Relaxed structures: Pt2SSe2Te

In Pt2SSe2Te, one S atom in 6 (site 1 of 2) was replaced by N, P or I. All runs used one cell of 36 atoms, in which the atoms and the lattice relaxed.

Pt2SSe2Te (Cm), relaxed in r2SCAN+D3(BJ):
{"group": "Cm", "cell": {"a": 12.302, "b": 3.761, "c": 12.698, "beta": 117.65}, "sites": [["Pt", "2a", 0.0013, 0, 0.9984], ["Pt", "2a", 0.0025, 0.5, 0.4982], ["Pt", "2a", 0.2391, 0.5, 0.2566], ["Pt", "2a", 0.2651, 0, 0.7397], ["S", "2a", 0.1419, 0.5, 0.0394], ["S", "2a", 0.3803, 0, 0.2839], ["Se", "2a", 0.1216, 0.5, 0.7196], ["Se", "2a", 0.1503, 0, 0.513], ["Se", "2a", 0.3534, 0, 0.9598], ["Se", "2a", 0.4144, 0.5, 0.7707], ["Te", "2a", 0.0799, 0, 0.2301], ["Te", "2a", 0.3503, 0.5, 0.4906]]}

Pt2SSe2Te (Cm), relaxed in rVV10:
{"group": "Cm", "cell": {"a": 12.38, "b": 3.851, "c": 12.659, "beta": 115.91}, "sites": [["Pt", "2a", 0.0015, 0, 0.9981], ["Pt", "2a", 0.0026, 0.5, 0.4982], ["Pt", "2a", 0.2427, 0.5, 0.2528], ["Pt", "2a", 0.2613, 0, 0.7432], ["S", "2a", 0.1421, 0.5, 0.0328], ["S", "2a", 0.3859, 0, 0.2805], ["Se", "2a", 0.1156, 0.5, 0.7231], ["Se", "2a", 0.1511, 0, 0.5151], ["Se", "2a", 0.3536, 0, 0.9667], ["Se", "2a", 0.41, 0.5, 0.7686], ["Te", "2a", 0.0846, 0, 0.2322], ["Te", "2a", 0.3489, 0.5, 0.4887]]}

N substituting for S (site 1 of 2) in Pt2SSe2Te (Cm), 1 in 6, relaxed in r2SCAN+D3(BJ):
36
Lattice="6.0972 5.6163 -0.1553 -6.0972 5.6163 0.1553 6.2631 0 11.1008" pbc="T T T"
S -1.558 1.872 0.491
S -1.54 5.656 0.53
S -1.54 9.321 0.53
Te 6.554 5.634 2.392
Te 0.457 3.727 2.547
Te 0.512 7.488 2.562
Pt 4.796 3.668 2.818
Pt 4.746 7.488 2.761
Pt -1.302 5.693 2.973
S 3.222 5.559 3.135
S 3.222 9.418 3.135
N 3.557 1.872 3.333
Pt 3.202 1.872 5.442
Te 4.97 3.753 5.399
Te 4.908 7.488 5.385
Pt 3.101 5.605 5.539
Se 7.522 5.648 5.547
Pt 3.101 9.371 5.539
Te -1.127 5.607 5.554
Se 1.425 3.713 5.703
Se 1.383 7.488 5.746
Se 3.021 1.872 7.986
Se 3.021 5.613 8.028
Se 3.021 9.363 8.028
Pt 7.476 5.623 8.109
Pt 1.379 3.737 8.265
Pt 1.374 7.488 8.292
Se 5.823 3.749 8.524
Se 5.832 7.488 8.516
Se -0.274 5.612 8.679
Se 7.747 1.872 10.598
Se 7.77 5.609 10.575
Se 7.77 9.367 10.575
Pt 12.273 5.605 10.921
Pt 6.175 3.755 11.076
Pt 6.211 7.488 11.077

N substituting for S (site 1 of 2) in Pt2SSe2Te (Cm), 1 in 6, relaxed in rVV10:
36
Lattice="6.16 5.7448 -0.2395 -6.16 5.7448 0.2395 6.1765 0 11.1817" pbc="T T T"
S -1.604 1.915 0.464
S -1.591 5.785 0.502
S -1.591 9.534 0.502
Te 6.558 5.762 2.368
Te 0.398 3.813 2.607
Te 0.446 7.66 2.624
Pt 4.707 7.66 2.707
Pt 4.747 3.749 2.766
Pt -1.413 5.826 3.005
S 3.143 5.686 3.108
S 3.143 9.633 3.108
N 3.491 1.915 3.313
Te 4.944 3.84 5.399
Te 4.884 7.66 5.384
Pt 3.149 1.915 5.467
Se 7.515 5.777 5.541
Te -1.216 5.734 5.639
Pt 3.052 5.734 5.574
Pt 3.052 9.586 5.574
Se 1.355 3.798 5.78
Se 1.32 7.66 5.829
Se 3.013 1.915 8.084
Se 3.014 5.741 8.128
Se 3.014 9.579 8.128
Pt 7.493 5.753 8.156
Pt 1.333 3.822 8.395
Pt 1.331 7.66 8.426
Se 5.809 7.66 8.545
Se 5.8 3.834 8.556
Se -0.36 5.741 8.796
Se 7.719 1.915 10.715
Se 7.739 5.74 10.689
Se 7.739 9.579 10.689
Pt 12.252 5.733 10.919
Pt 6.092 3.842 11.158
Pt 6.123 7.66 11.16

P substituting for S (site 1 of 2) in Pt2SSe2Te (Cm), 1 in 6, relaxed in r2SCAN+D3(BJ):
36
Lattice="6.0579 5.6573 -0.2781 -6.0579 5.6573 0.2781 5.9907 0 10.9197" pbc="T T T"
S -1.469 1.886 0.475
S -1.493 5.639 0.453
S -1.493 9.447 0.453
Te 6.52 5.696 2.304
Te 0.462 3.733 2.583
Pt 4.622 3.778 2.621
Te 0.329 7.543 2.584
Pt 4.687 7.543 2.637
Pt -1.436 5.651 2.899
P 3.105 1.886 3.037
S 3.093 5.669 2.994
S 3.093 9.417 2.994
Te 4.718 3.758 5.228
Te 4.737 7.543 5.262
Pt 2.915 1.886 5.432
Pt 2.925 5.658 5.429
Se 7.288 5.662 5.432
Pt 2.925 9.428 5.429
Te -1.34 5.671 5.506
Se 1.23 3.767 5.71
Se 1.227 7.543 5.696
Se 2.887 5.657 7.933
Se 2.887 9.429 7.933
Se 2.892 1.886 8.01
Pt 7.312 5.655 7.975
Pt 1.258 7.543 8.242
Pt 1.254 3.774 8.253
Se 5.675 3.766 8.365
Se 5.684 7.543 8.36
Se -0.383 5.663 8.643
Se 7.593 1.886 10.442
Se 7.568 5.662 10.452
Se 7.568 9.424 10.452
Pt 6.004 3.765 10.908
Pt 5.972 7.543 10.9
Pt -0.054 5.664 11.186

P substituting for S (site 1 of 2) in Pt2SSe2Te (Cm), 1 in 6, relaxed in rVV10:
36
Lattice="6.143 5.7824 -0.3403 -6.143 5.7824 0.3403 5.9685 0 11.0467" pbc="T T T"
S -1.538 1.927 0.448
S -1.556 5.77 0.433
S -1.556 9.65 0.433
Te 6.542 5.824 2.289
Te 0.399 3.814 2.63
Pt 4.618 3.854 2.596
Te 0.289 7.71 2.634
Pt 4.668 7.71 2.604
Pt -1.525 5.783 2.937
P 3.088 1.927 3.046
S 3.047 5.785 2.996
S 3.047 9.635 2.996
Te 4.746 3.845 5.261
Te 4.756 7.71 5.286
Pt 2.921 1.927 5.495
Pt 2.92 5.782 5.495
Se 7.353 5.791 5.471
Pt 2.92 9.637 5.495
Te -1.397 5.792 5.601
Se 1.21 3.846 5.811
Se 1.2 7.71 5.796
Se 2.924 1.927 8.144
Se 2.916 5.783 8.064
Pt 7.384 5.781 8.065
Se 2.916 9.637 8.064
Pt 1.241 3.856 8.405
Se 5.699 3.851 8.432
Pt 1.243 7.71 8.392
Se 5.711 7.71 8.43
Se -0.444 5.787 8.773
Se 7.605 1.927 10.595
Se 7.586 5.784 10.606
Se 7.586 9.636 10.606
Pt 5.962 0.005 11.029
Pt 5.962 3.85 11.029
Pt 5.94 7.71 11.024

I substituting for S (site 1 of 2) in Pt2SSe2Te (Cm), 1 in 6, relaxed in r2SCAN+D3(BJ):
36
Lattice="6.3896 5.6445 -0.1731 -6.3896 5.6445 0.1731 6.496 0 11.0526" pbc="T T T"
S -1.471 5.606 0.436
S -1.471 9.446 0.436
S -1.45 1.881 0.47
Te 6.821 5.625 2.443
Te 0.431 3.782 2.616
Te 0.347 7.526 2.599
Pt 4.97 3.833 2.699
I 3.016 1.881 2.812
Pt 5.031 7.526 2.756
Pt -1.42 5.575 2.872
S 3.414 5.692 3.07
S 3.414 9.36 3.07
Te 5.001 3.744 5.352
Te 5.036 7.526 5.389
Te -1.389 5.663 5.525
Pt 3.192 5.653 5.499
Pt 3.192 9.399 5.499
Pt 3.112 1.881 5.579
Se 7.814 5.623 5.589
Se 1.465 7.526 5.712
Se 1.424 3.785 5.762
Se 3.097 1.882 8.044
Se 3.102 5.647 8
Se 3.102 9.405 8
Pt 7.848 5.641 8.129
Pt 1.458 3.767 8.302
Pt 1.46 7.526 8.264
Se 6.202 3.759 8.506
Se 6.193 7.526 8.504
Se -0.187 5.648 8.679
Se 8.126 1.882 10.563
Se 8.109 5.658 10.605
Se 8.109 9.394 10.605
Pt 6.541 3.755 11.049
Pt 6.493 7.526 11.042
Pt 0.151 5.653 11.222

I substituting for S (site 1 of 2) in Pt2SSe2Te (Cm), 1 in 6, relaxed in rVV10:
36
Lattice="6.3689 5.7869 -0.2915 -6.3689 5.7869 0.2915 6.2717 0 11.1065" pbc="T T T"
S -1.545 1.929 0.427
S -1.538 5.757 0.412
S -1.538 9.674 0.412
Te 6.704 5.777 2.361
Pt 4.868 3.925 2.619
Te 0.314 7.716 2.641
Te 0.335 3.868 2.652
Pt 4.88 7.716 2.668
I 2.93 1.929 2.798
Pt -1.501 5.72 2.91
S 3.257 5.816 3.038
S 3.257 9.615 3.038
Te 4.946 3.85 5.34
Te 4.951 7.716 5.363
Pt 3.094 5.79 5.536
Pt 3.094 9.642 5.536
Te -1.423 5.795 5.632
Se 7.704 5.781 5.557
Pt 3.058 1.929 5.652
Se 1.335 3.864 5.849
Se 1.342 7.716 5.781
Se 3.037 5.795 8.104
Pt 7.724 5.783 8.145
Se 3.037 9.637 8.104
Se 3.042 1.929 8.191
Pt 1.355 3.862 8.436
Pt 1.343 7.716 8.381
Se 6.027 3.858 8.479
Se 6.024 7.716 8.488
Se -0.342 5.787 8.771
Se 7.908 1.929 10.626
Se 7.909 5.79 10.684
Se 7.909 9.642 10.684
Pt 6.275 3.851 11.086
Pt 6.253 7.716 11.088
Pt -0.094 5.794 11.378
